Relaxed structures from a DFT study of C on Al's site in AlAs (F-43m)

They can include metastable forms, forms that only their symmetry keeps from distorting, and reference structures, such as a clean host or a free molecule. Many lattices were held, and may come from another functional.

A supercell with the defect (31 Al, 32 As and 1 C atoms, charge +1), relaxed in r2SCAN:
64
Lattice="0 11.3537 0 -11.3537 0 0 0 0 11.3537" pbc="T T T"
Al -5.676 0 0
C 0.001 0 0
Al -2.786 2.787 0.045
Al -5.676 5.677 0
Al 0 5.677 0
Al -8.566 8.567 0.045
As -10.128 1.226 1.227
As -1.226 10.127 1.226
As -4.272 1.421 1.422
As -7.134 4.22 1.407
As -1.422 4.271 1.422
As -9.932 7.082 1.422
As -4.221 7.133 1.407
As -7.083 9.931 1.422
Al -2.786 0.046 2.786
Al -5.689 2.842 2.841
Al -0.045 2.787 2.787
Al -8.512 5.664 2.841
Al -2.841 5.69 2.841
Al -5.663 8.512 2.841
Al -11.308 8.567 2.786
Al -8.566 11.309 2.787
As -7.134 1.406 4.221
As -9.948 4.22 4.221
As -1.407 7.133 4.221
As -4.221 9.947 4.221
As -1.422 1.421 4.272
As -4.259 4.258 4.259
As -7.096 7.095 4.259
As -9.932 9.931 4.272
Al -5.676 0 5.676
Al 0 0 5.677
Al -8.512 2.842 5.664
Al -2.841 2.842 5.689
Al -5.676 5.677 5.677
Al 0 5.677 5.676
Al -8.512 8.512 5.689
Al -2.841 8.512 5.663
As -9.932 1.421 7.083
As -4.221 1.406 7.134
As -1.407 4.22 7.134
As -7.096 4.258 7.096
As -9.948 7.133 7.134
As -4.259 7.095 7.096
As -7.134 9.947 7.134
As -1.422 9.931 7.083
Al -5.664 2.842 8.512
Al -8.512 5.69 8.512
Al -2.841 5.664 8.512
Al -5.689 8.512 8.511
Al -8.566 0.045 8.566
Al -11.308 2.787 8.566
Al -0.045 8.567 8.566
Al -2.787 11.309 8.566
As -7.083 1.421 9.932
As -4.221 4.22 9.948
As -9.932 4.271 9.932
As -7.134 7.133 9.948
As -1.422 7.082 9.932
As -4.272 9.931 9.932
As -1.227 1.226 10.128
As -10.128 10.127 10.128
Al -8.566 2.787 11.308
Al -2.786 8.567 11.308

A supercell with the defect (107 Al, 108 As and 1 C atoms, charge +1), relaxed in r2SCAN:
216
Lattice="0 17.0306 0 -17.0306 0 0 0 0 17.0306" pbc="T T T"
Al -11.344 0.001 -0.001
Al -5.687 0 0
C 0.001 0.001 -0.001
Al -8.515 2.838 0
Al -2.78 2.78 0.048
Al -5.649 5.649 0.002
Al 0.001 5.687 -0.001
Al -14.193 8.516 0
Al -8.515 8.515 -0.001
Al -2.837 8.515 0
Al 0 11.344 0
Al -11.382 11.382 0.002
Al -8.515 14.193 0
Al -14.251 14.251 0.048
As -15.809 1.222 1.221
As -1.222 15.809 1.222
As -9.934 1.419 1.419
As -4.272 1.42 1.421
As -12.83 4.201 1.406
As -7.095 4.256 1.417
As -1.421 4.272 1.421
As -15.611 7.097 1.419
As -9.95 7.081 1.412
As -4.256 7.095 1.417
As -12.775 9.935 1.417
As -7.082 9.949 1.412
As -1.42 9.933 1.42
As -15.61 12.759 1.421
As -9.936 12.774 1.417
As -4.202 12.829 1.407
As -12.759 15.61 1.421
As -7.097 15.611 1.42
Al -8.516 0 2.837
Al -2.78 0.047 2.78
Al -11.369 2.829 2.829
Al -5.685 2.847 2.847
Al -0.048 2.78 2.78
Al -14.202 5.662 2.829
Al -8.52 5.675 2.835
Al -2.847 5.685 2.847
Al -11.355 8.511 2.835
Al -5.675 8.52 2.835
Al 0 8.515 2.837
Al -14.184 11.346 2.847
Al -8.511 11.355 2.835
Al -2.829 11.368 2.829
Al -11.346 14.184 2.847
Al -5.662 14.201 2.829
Al -16.984 14.25 2.78
Al -14.251 16.982 2.78
As -12.83 1.406 4.201
As -15.625 4.201 4.201
As -9.945 4.249 4.249
As -12.782 7.086 4.249
As -4.25 9.944 4.25
As -7.087 12.781 4.25
As -1.407 12.829 4.202
As -4.202 15.624 4.202
As -7.096 1.417 4.256
As -1.421 1.42 4.272
As -4.261 4.26 4.261
As -7.098 7.097 4.254
As -1.417 7.095 4.256
As -15.614 9.935 4.256
As -9.934 9.933 4.254
As -12.77 12.77 4.261
As -15.61 15.609 4.272
As -9.936 15.614 4.256
Al -11.382 -0.002 5.649
Al -5.649 0.002 5.649
Al -0.002 5.649 5.649
Al -17.028 11.381 5.649
Al 0 0 5.687
Al -14.202 2.829 5.661
Al -8.52 2.835 5.675
Al -2.847 2.847 5.685
Al -11.357 5.673 5.673
Al -5.681 5.68 5.681
Al -14.195 8.511 5.675
Al -8.515 8.515 5.676
Al -2.835 8.52 5.675
Al -11.35 11.35 5.681
Al -5.674 11.357 5.674
Al -14.184 14.184 5.685
Al -8.511 14.195 5.675
Al -2.829 14.201 5.662
As -15.612 1.419 7.096
As -9.949 1.412 7.081
As -4.256 1.417 7.096
As -12.782 4.249 7.085
As -7.097 4.253 7.097
As -1.417 4.256 7.095
As -15.619 7.081 7.081
As -9.937 7.093 7.094
As -4.254 7.097 7.098
As -12.778 9.933 7.097
As -7.094 9.936 7.094
As -1.412 9.949 7.082
As -15.614 12.775 7.096
As -9.934 12.777 7.098
As -4.25 12.781 7.086
As -12.775 15.614 7.095
As -7.082 15.619 7.082
As -1.42 15.611 7.097
Al -14.193 0 8.515
Al -8.515 0.001 8.515
Al -2.837 0 8.516
Al -11.355 2.836 8.51
Al -5.675 2.835 8.52
Al 0 2.838 8.515
Al -14.195 5.676 8.51
Al -8.515 5.676 8.515
Al -2.835 5.675 8.52
Al -11.354 8.516 8.515
Al -5.676 8.515 8.515
Al 0.001 8.515 8.515
Al -14.195 11.355 8.52
Al -8.515 11.354 8.515
Al -2.835 11.355 8.511
Al -11.355 14.196 8.52
Al -5.675 14.195 8.511
Al 0 14.193 8.516
As -12.775 1.417 9.935
As -7.081 1.411 9.95
As -1.419 1.419 9.934
As -4.249 4.249 9.945
As -15.614 4.256 9.935
As -9.933 4.253 9.933
As -12.777 7.097 9.933
As -7.094 7.093 9.937
As -1.412 7.081 9.95
As -15.619 9.949 9.949
As -9.937 9.937 9.937
As -4.254 9.933 9.934
As -12.782 12.782 9.945
As -7.098 12.777 9.934
As -1.417 12.774 9.936
As -15.611 15.612 9.934
As -9.95 15.619 9.95
As -4.256 15.613 9.936
Al 0.001 0.001 11.344
Al -14.183 2.848 11.345
Al -11.349 5.681 11.349
Al -2.847 14.184 11.346
Al -11.381 0.003 11.381
Al -5.649 -0.002 11.382
Al -8.51 2.836 11.355
Al -2.829 2.829 11.369
Al -17.028 5.649 11.381
Al -5.673 5.673 11.357
Al -14.195 8.52 11.355
Al -8.515 8.516 11.354
Al -2.835 8.511 11.355
Al -11.357 11.358 11.357
Al -5.681 11.35 11.35
Al -0.002 11.382 11.382
Al -14.202 14.202 11.369
Al -8.52 14.196 11.355
As -15.609 1.422 12.759
As -9.935 1.417 12.775
As -4.201 1.406 12.83
As -7.085 4.249 12.782
As -1.406 4.201 12.829
As -12.77 4.261 12.77
As -15.614 7.096 12.775
As -9.933 7.097 12.777
As -4.249 7.086 12.782
As -12.782 9.945 12.782
As -7.097 9.933 12.778
As -1.417 9.935 12.775
As -15.625 12.83 12.83
As -9.945 12.782 12.782
As -4.261 12.77 12.77
As -12.829 15.624 12.83
As -7.095 15.614 12.775
As -1.421 15.61 12.759
Al -14.249 0.048 14.249
Al -8.515 0 14.193
Al -16.982 2.781 14.25
Al -11.345 2.848 14.183
Al -5.661 2.829 14.202
Al -14.183 5.686 14.183
Al -8.51 5.676 14.195
Al -2.829 5.662 14.202
Al -11.355 8.52 14.195
Al -5.675 8.511 14.195
Al 0 8.516 14.193
Al -2.847 11.346 14.184
Al -14.202 11.369 14.202
Al -8.52 11.355 14.195
Al -11.369 14.202 14.202
Al -5.685 14.184 14.184
Al -0.048 14.251 14.251
Al -2.78 16.982 14.251
As -12.759 1.422 15.609
As -7.096 1.419 15.612
As -4.201 4.201 15.625
As -15.609 4.272 15.609
As -9.935 4.256 15.614
As -12.775 7.096 15.614
As -7.081 7.081 15.619
As -1.419 7.097 15.611
As -15.612 9.934 15.612
As -9.949 9.949 15.619
As -4.256 9.935 15.614
As -12.83 12.83 15.625
As -7.096 12.775 15.614
As -1.421 12.759 15.61
As -9.934 15.612 15.611
As -4.272 15.609 15.61
As -1.221 1.222 15.809
As -15.809 15.81 15.809
Al -14.249 2.781 16.982
Al -11.381 5.649 17.028
Al -5.649 11.381 17.028
Al -2.78 14.25 16.984

A supercell with the defect (31 Al, 32 As and 1 C atoms, charge +1), relaxed in HSE06 with r2SCAN's correction to the forces for the k-mesh:
64
Lattice="0 11.3524 0 -11.3524 0 0 0 0 11.3524" pbc="T T T"
Al -5.676 0 -0.001
Al -2.783 2.784 0.045
Al -5.676 5.677 0
Al 0.001 5.677 -0.001
Al -8.569 8.569 0.045
As -10.137 1.215 1.217
As -1.216 10.137 1.216
As -4.271 1.421 1.422
As -7.135 4.218 1.405
As -1.422 4.27 1.422
As -9.931 7.081 1.423
As -4.218 7.135 1.405
As -7.082 9.93 1.422
Al -2.782 0.046 2.782
Al -5.69 2.842 2.841
Al -0.045 2.784 2.783
Al -8.51 5.663 2.841
Al -2.841 5.691 2.841
Al -5.661 8.511 2.841
Al -11.306 8.57 2.782
Al -8.569 11.307 2.783
As -7.135 1.404 4.219
As -9.948 4.218 4.219
As -1.405 7.135 4.218
As -4.218 9.948 4.218
As -1.422 1.421 4.271
As -4.258 4.258 4.258
As -7.095 7.094 4.258
As -9.931 9.93 4.271
Al -5.676 0 5.676
Al 0.001 0 5.676
Al -8.511 2.842 5.662
Al -2.841 2.842 5.69
Al -5.676 5.677 5.676
Al 0 5.677 5.676
Al -8.51 8.511 5.69
Al -2.841 8.511 5.661
As -9.931 1.421 7.083
As -4.219 1.404 7.135
As -1.405 4.218 7.135
As -7.095 4.257 7.095
As -9.948 7.134 7.135
As -4.258 7.094 7.095
As -7.135 9.947 7.135
As -1.422 9.93 7.082
Al -5.662 2.842 8.511
Al -8.51 5.69 8.51
Al -2.841 5.662 8.51
Al -5.69 8.511 8.51
Al -8.569 0.045 8.569
Al -11.307 2.784 8.569
Al -0.045 8.569 8.569
Al -2.783 11.307 8.569
As -7.083 1.421 9.931
As -4.219 4.218 9.948
As -9.931 4.27 9.931
As -7.135 7.134 9.948
As -1.422 7.081 9.931
As -4.271 9.93 9.931
As -1.217 1.215 10.137
As -10.137 10.135 10.137
Al -8.569 2.784 11.307
Al -2.782 8.57 11.306
C -11.351 0.001 11.351

A supercell with the defect (31 Al, 32 As and 1 C atoms, charge +1), relaxed in PBEsol with r2SCAN's correction to the forces for the k-mesh:
64
Lattice="0 11.3638 0 -11.3638 0 0 0 0 11.3638" pbc="T T T"
Al -5.682 0.001 -0.001
Al -2.783 2.784 0.044
Al -5.682 5.682 -0.001
Al 0.001 5.682 -0.001
Al -8.58 8.581 0.044
As -10.148 1.216 1.219
As -1.215 10.149 1.215
As -4.277 1.423 1.424
As -7.143 4.221 1.406
As -1.424 4.276 1.424
As -9.941 7.087 1.425
As -4.222 7.142 1.405
As -7.088 9.939 1.424
Al -2.782 0.045 2.782
Al -5.696 2.845 2.845
Al -0.044 2.784 2.783
Al -8.519 5.668 2.845
Al -2.845 5.697 2.845
Al -5.667 8.519 2.845
Al -11.319 8.582 2.782
Al -8.58 11.32 2.783
As -7.143 1.405 4.222
As -9.959 4.221 4.222
As -1.405 7.142 4.222
As -4.222 9.959 4.221
As -1.424 1.423 4.277
As -4.263 4.262 4.263
As -7.102 7.101 4.263
As -9.941 9.939 4.277
Al -5.682 0.001 5.681
Al 0.001 0.001 5.682
Al -8.518 2.846 5.667
Al -2.845 2.845 5.696
Al -5.681 5.682 5.681
Al 0.001 5.682 5.681
Al -8.518 8.519 5.696
Al -2.845 8.519 5.667
As -9.94 1.424 7.089
As -4.222 1.405 7.143
As -1.406 4.221 7.143
As -7.101 4.262 7.102
As -9.959 7.142 7.143
As -4.263 7.101 7.102
As -1.424 9.939 7.088
As -7.143 9.957 7.143
Al -5.667 2.846 8.518
Al -8.518 5.697 8.518
Al -2.845 5.668 8.519
Al -5.696 8.519 8.518
Al -8.58 0.043 8.58
Al -11.321 2.784 8.58
Al -0.044 8.581 8.58
Al -2.783 11.32 8.58
As -7.089 1.424 9.94
As -9.94 4.275 9.94
As -1.424 7.087 9.941
As -4.277 9.939 9.941
As -4.222 4.221 9.959
As -7.143 7.142 9.959
As -1.218 1.216 10.148
As -10.148 10.145 10.148
Al -8.58 2.784 11.321
Al -2.782 8.582 11.319
C -11.362 0.002 11.362
